Relaxed structures: Si4C3Ge

In Si4C3Ge, one Si atom in 16 (next to 2 C) was replaced by Al or Ga. All runs used one cell of 32 atoms, in which the atoms and the lattice relaxed.

Si4C3Ge (Pmm2), relaxed in r2SCAN (VASP):
{"group": "Pmm2", "cell": {"a": 3.155, "b": 6.712, "c": 4.663}, "sites": [["C", "1a", 0, 0, 0.0062], ["C", "2h", 0.5, 0.2237, 0.5044], ["Ge", "1b", 0, 0.5, 0.0131], ["Si", "1c", 0.5, 0, 0.7697], ["Si", "1d", 0.5, 0.5, 0.6533], ["Si", "2g", 0, 0.2113, 0.2745]]}

Si4C3Ge (Pmm2), relaxed in PBEsol (GPAW):
{"group": "Pmm2", "cell": {"a": 3.109, "b": 6.791, "c": 4.67}, "sites": [["C", "1a", 0, 0, 0.0076], ["C", "2h", 0.5, 0.2211, 0.5081], ["Ge", "1b", 0, 0.5, 0.0183], ["Si", "1c", 0.5, 0, 0.7707], ["Si", "1d", 0.5, 0.5, 0.636], ["Si", "2g", 0, 0.2086, 0.2756]]}

Al substituting for Si (next to 2 C) in Si4C3Ge (Pmm2), 1 in 16, relaxed in r2SCAN (VASP):
{"group": "Fmm2", "cell": {"a": 12.486, "b": 13.502, "c": 9.371}, "sites": [["Al", "4a", 0, 0, 0.5843], ["C", "8c", 0, 0.1369, 0.1169], ["C", "8c", 0, 0.1456, 0.629], ["C", "16e", 0.1256, 0.2477, 0.3718], ["C", "16e", 0.2487, 0.138, 0.6216], ["Ge", "8d", 0.1051, 0, 0.3617], ["Ge", "8d", 0.1348, 0, 0.8694], ["Si", "4a", 0, 0, 0.0377], ["Si", "8b", 0.25, 0.25, 0.4899], ["Si", "8c", 0, 0.2495, 0.4906], ["Si", "8d", 0.2347, 0, 0.5461], ["Si", "16e", 0.1246, 0.1439, 0.234], ["Si", "16e", 0.1251, 0.1467, 0.7402]]}

Al substituting for Si (next to 2 C) in Si4C3Ge (Pmm2), 1 in 16, relaxed in PBEsol (GPAW):
{"group": "Fmm2", "cell": {"a": 12.477, "b": 13.55, "c": 9.371}, "sites": [["Al", "4a", 0, 0, 0.5874], ["C", "8c", 0, 0.1369, 0.1163], ["C", "8c", 0, 0.1463, 0.6281], ["C", "16e", 0.1257, 0.2476, 0.3718], ["C", "16e", 0.2489, 0.1384, 0.6208], ["Ge", "8d", 0.1054, 0, 0.3622], ["Ge", "8d", 0.1354, 0, 0.8684], ["Si", "4a", 0, 0, 0.0399], ["Si", "8b", 0.25, 0.25, 0.4898], ["Si", "8c", 0, 0.2498, 0.4901], ["Si", "8d", 0.2348, 0, 0.5493], ["Si", "16e", 0.1247, 0.1443, 0.2338], ["Si", "16e", 0.1252, 0.1475, 0.7397]]}

Ga substituting for Si (next to 2 C) in Si4C3Ge (Pmm2), 1 in 16, relaxed in r2SCAN (VASP) (doubtful):
{"group": "Fmm2", "cell": {"a": 12.499, "b": 13.503, "c": 9.393}, "sites": [["C", "8c", 0, 0.1375, 0.1175], ["C", "8c", 0, 0.146, 0.6302], ["C", "16e", 0.1257, 0.2478, 0.3721], ["C", "16e", 0.2486, 0.138, 0.6217], ["Ga", "4a", 0, 0, 0.5761], ["Ge", "8d", 0.1082, 0, 0.3606], ["Ge", "8d", 0.1337, 0, 0.8698], ["Si", "4a", 0, 0, 0.0391], ["Si", "8b", 0.25, 0.25, 0.4903], ["Si", "8c", 0, 0.2496, 0.4904], ["Si", "8d", 0.2367, 0, 0.5456], ["Si", "16e", 0.1247, 0.1443, 0.2341], ["Si", "16e", 0.1254, 0.1463, 0.7412]]}

Ga substituting for Si (next to 2 C) in Si4C3Ge (Pmm2), 1 in 16, relaxed in PBEsol (GPAW):
{"group": "Fmm2", "cell": {"a": 12.485, "b": 13.556, "c": 9.396}, "sites": [["C", "8c", 0, 0.1372, 0.1168], ["C", "8c", 0, 0.1477, 0.6299], ["C", "16e", 0.1258, 0.2476, 0.3722], ["C", "16e", 0.2487, 0.1383, 0.621], ["Ga", "4a", 0, 0, 0.5787], ["Ge", "8d", 0.1085, 0, 0.3604], ["Ge", "8d", 0.1343, 0, 0.8688], ["Si", "4a", 0, 0, 0.0414], ["Si", "8b", 0.25, 0.25, 0.4902], ["Si", "8c", 0, 0.2499, 0.9898], ["Si", "8d", 0.2366, 0, 0.5488], ["Si", "16e", 0.1247, 0.1448, 0.2337], ["Si", "16e", 0.1255, 0.1472, 0.7407]]}
